Relaxed structures: CsRbO2

In CsRbO2, every Cs atom was replaced by Na or K. Each began in the structure of CsRbO2, and the atoms and the lattice relaxed within its symmetry.

CsRbO2 (Imm2), relaxed in HSE06 (VASP):
{"group": "Imm2", "cell": {"a": 4.277, "b": 6.303, "c": 7.345}, "sites": [["Cs", "2a", 0, 0, 0.0064], ["O", "4d", 0, 0.3818, 0.7632], ["Rb", "2a", 0, 0, 0.4913]]}

CsRbO2 (Imm2), relaxed in MS-PBEl (VASP):
{"group": "Imm2", "cell": {"a": 4.341, "b": 6.468, "c": 7.516}, "sites": [["Cs", "2a", 0, 0, 0.0092], ["O", "4d", 0, 0.3801, 0.7631], ["Rb", "2a", 0, 0, 0.4888]]}

CsRbO2 (Imm2), relaxed in LDA (SIESTA):
{"group": "Imm2", "cell": {"a": 4.078, "b": 6.043, "c": 7.01}, "sites": [["Cs", "2a", 0, 0, 0.0017], ["O", "4d", 0, 0.377, 0.7625], ["Rb", "2a", 0, 0, 0.4974]]}

NaRbO2 (Imm2), unstable to distortion according to a learned potential, relaxed in PBEsol (VASP):
{"group": "Imm2", "cell": {"a": 3.752, "b": 5.991, "c": 6.69}, "sites": [["Na", "2a", 0, 0, 0.0547], ["O", "4d", 0, 0.3735, 0.7279], ["Rb", "2a", 0, 0, 0.5137]]}

NaRbO2 (Imm2), unstable to distortion according to a learned potential, relaxed in r2SCAN (VASP):
{"group": "Imm2", "cell": {"a": 3.734, "b": 6.113, "c": 6.693}, "sites": [["Na", "2a", 0, 0, 0.058], ["O", "4d", 0, 0.375, 0.7245], ["Rb", "2a", 0, 0, 0.5172]]}

NaRbO2 (Imm2), unstable to distortion according to a learned potential, relaxed in MS-PBEl (VASP):
{"group": "Imm2", "cell": {"a": 3.825, "b": 6.236, "c": 7.084}, "sites": [["Na", "2a", 0, 0, 0.0742], ["O", "4d", 0, 0.3744, 0.7215], ["Rb", "2a", 0, 0, 0.507]]}

NaRbO2 (Imm2), unstable to distortion according to a learned potential, relaxed in LDA (SIESTA):
{"group": "Imm2", "cell": {"a": 3.654, "b": 5.853, "c": 6.465}, "sites": [["Na", "2a", 0, 0, 0.0474], ["O", "4d", 0, 0.3717, 0.7301], ["Rb", "2a", 0, 0, 0.5165]]}

KRbO2 (Imm2), relaxed in HSE06 (VASP):
{"group": "Imm2", "cell": {"a": 4.128, "b": 5.875, "c": 6.961}, "sites": [["K", "2a", 0, 0, 0.0232], ["O", "4d", 0, 0.3729, 0.75], ["Rb", "2a", 0, 0, 0.5009]]}

KRbO2 (Imm2), relaxed in PBEsol (VASP):
{"group": "Imm2", "cell": {"a": 4.069, "b": 5.821, "c": 6.872}, "sites": [["K", "2a", 0, 0, 0.0216], ["O", "4d", 0, 0.3708, 0.75], ["Rb", "2a", 0, 0, 0.5026]]}

KRbO2 (Imm2), relaxed in r2SCAN (VASP):
{"group": "Imm2", "cell": {"a": 4.082, "b": 5.882, "c": 6.905}, "sites": [["K", "2a", 0, 0, 0.0204], ["O", "4d", 0, 0.3709, 0.7499], ["Rb", "2a", 0, 0, 0.5041]]}

KRbO2 (Imm2), relaxed in MS-PBEl (VASP):
{"group": "Imm2", "cell": {"a": 4.193, "b": 6.012, "c": 7.126}, "sites": [["K", "2a", 0, 0, 0.0258], ["O", "4d", 0, 0.3706, 0.7498], ["Rb", "2a", 0, 0, 0.4988]]}

KRbO2 (Imm2), relaxed in LDA (SIESTA):
{"group": "Imm2", "cell": {"a": 3.948, "b": 5.693, "c": 6.655}, "sites": [["K", "2a", 0, 0, 0.0181], ["O", "4d", 0, 0.3693, 0.7502], ["Rb", "2a", 0, 0, 0.5057]]}
